Relaxed structures: LiAgF2

The crystal structure of LiAgF2 was changed from I-42d to C2/m or Pmn21. The composition was held, and the atoms and the lattice relaxed within each structure's symmetry.

LiAgF2 (I-42d), relaxed in PBE (doubtful):
{"group": "I-42d", "cell": {"a": 5.174, "c": 8.329}, "sites": [["Ag", "4b", 0, 0, 0.5], ["F", "8d", 0.1693, 0.75, 0.125], ["Li", "4a", 0, 0, 0]]}

LiAgF2 (R-3m), relaxed in PBE:
{"group": "R-3m", "cell": {"a": 3.043, "c": 18.894}, "sites": [["Ag", "3a", 0, 0, 0], ["F", "6c", 0, 0, 0.11], ["Li", "3b", 0, 0, 0.5]]}

LiAgF2 (Pmn21), relaxed in PBE:
{"group": "Pmn2_1", "cell": {"a": 3.143, "b": 6.801, "c": 5.093}, "sites": [["Ag", "2a", 0, 0.8889, 0.6202], ["F", "2a", 0, 0.553, 0.6966], ["F", "2a", 0, 0.8408, 0.1341], ["Li", "2a", 0, 0.5699, 0.0703]]}
